Relaxed structures: Au2In6Sn

The Sn and Au atoms of Au2In6Sn were arranged in different patterns on the sites that they share. All patterns used one cell of 18 atoms with 6 of these sites, and the atoms and the lattice relaxed.

Au2In6Sn (P-3m1), P-3m1 order with 33% unlike pairs, relaxed in r2SCAN (VASP):
{"group": "P-3m1", "cell": {"a": 4.715, "c": 12.109}, "sites": [["Au", "2d", "1/3", "2/3", 0.1558], ["In", "2c", 0, 0, 0.2311], ["In", "2d", "1/3", "2/3", 0.3902], ["In", "2d", "1/3", "2/3", 0.9214], ["Sn", "1b", 0, 0, 0.5]]}

Au2In6Sn (P-3m1), P-3m1 order with 33% unlike pairs, relaxed in PBEsol (Quantum ESPRESSO):
{"group": "P-3m1", "cell": {"a": 4.679, "c": 12.042}, "sites": [["Au", "2d", "1/3", "2/3", 0.844], ["In", "2c", 0, 0, 0.2322], ["In", "2d", "1/3", "2/3", 0.0784], ["In", "2d", "1/3", "2/3", 0.6096], ["Sn", "1b", 0, 0, 0.5]]}

Au2In6Sn (P-3m1), P3m1 order with 33% unlike pairs, relaxed in PBEsol (Quantum ESPRESSO):
{"group": "P-3m1", "cell": {"a": 4.673, "c": 24.058}, "sites": [["Au", "1a", 0, 0, 0], ["Au", "1b", 0, 0, 0.5], ["Au", "2d", "1/3", "2/3", 0.3441], ["In", "2c", 0, 0, 0.1171], ["In", "2c", 0, 0, 0.3825], ["In", "2d", "1/3", "2/3", 0.2273], ["In", "2d", "1/3", "2/3", 0.4616], ["In", "2d", "1/3", "2/3", 0.6936], ["In", "2d", "1/3", "2/3", 0.9616], ["Sn", "2d", "1/3", "2/3", 0.827]]}

Au2In6Sn (P-3m1), P-3m1 order with 17% unlike pairs, relaxed in r2SCAN (VASP):
{"group": "P-3m1", "cell": {"a": 4.7, "c": 24.319}, "sites": [["Au", "2c", 0, 0, 0.2324], ["Au", "2d", "1/3", "2/3", 0.0777], ["In", "2c", 0, 0, 0.1154], ["In", "2c", 0, 0, 0.3487], ["In", "2d", "1/3", "2/3", 0.1942], ["In", "2d", "1/3", "2/3", 0.4612], ["In", "2d", "1/3", "2/3", 0.7306], ["In", "2d", "1/3", "2/3", 0.9607], ["Sn", "2d", "1/3", "2/3", 0.5986]]}

Au2In6Sn (P-3m1), P-3m1 order with 17% unlike pairs, relaxed in PBEsol (Quantum ESPRESSO):
{"group": "P-3m1", "cell": {"a": 4.669, "c": 24.14}, "sites": [["Au", "2c", 0, 0, 0.2331], ["Au", "2d", "1/3", "2/3", 0.0778], ["In", "2c", 0, 0, 0.1158], ["In", "2c", 0, 0, 0.3494], ["In", "2d", "1/3", "2/3", 0.1946], ["In", "2d", "1/3", "2/3", 0.4615], ["In", "2d", "1/3", "2/3", 0.7296], ["In", "2d", "1/3", "2/3", 0.9606], ["Sn", "2d", "1/3", "2/3", 0.5975]]}

Au2In6Sn (P-3m1), P3m1 order with 17% unlike pairs, relaxed in r2SCAN (VASP):
{"group": "P-3m1", "cell": {"a": 4.699, "c": 24.318}, "sites": [["Au", "2c", 0, 0, 0.2677], ["Au", "2d", "1/3", "2/3", 0.5776], ["In", "2c", 0, 0, 0.1514], ["In", "2c", 0, 0, 0.3847], ["In", "2d", "1/3", "2/3", 0.2307], ["In", "2d", "1/3", "2/3", 0.4607], ["In", "2d", "1/3", "2/3", 0.694], ["In", "2d", "1/3", "2/3", 0.9612], ["Sn", "2d", "1/3", "2/3", 0.0987]]}

Au2In6Sn (P-3m1), P3m1 order with 17% unlike pairs, relaxed in PBEsol (Quantum ESPRESSO):
{"group": "P-3m1", "cell": {"a": 4.669, "c": 24.141}, "sites": [["Au", "2c", 0, 0, 0.2669], ["Au", "2d", "1/3", "2/3", 0.5778], ["In", "2c", 0, 0, 0.1506], ["In", "2c", 0, 0, 0.3842], ["In", "2d", "1/3", "2/3", 0.2296], ["In", "2d", "1/3", "2/3", 0.4605], ["In", "2d", "1/3", "2/3", 0.6946], ["In", "2d", "1/3", "2/3", 0.9615], ["Sn", "2d", "1/3", "2/3", 0.0975]]}
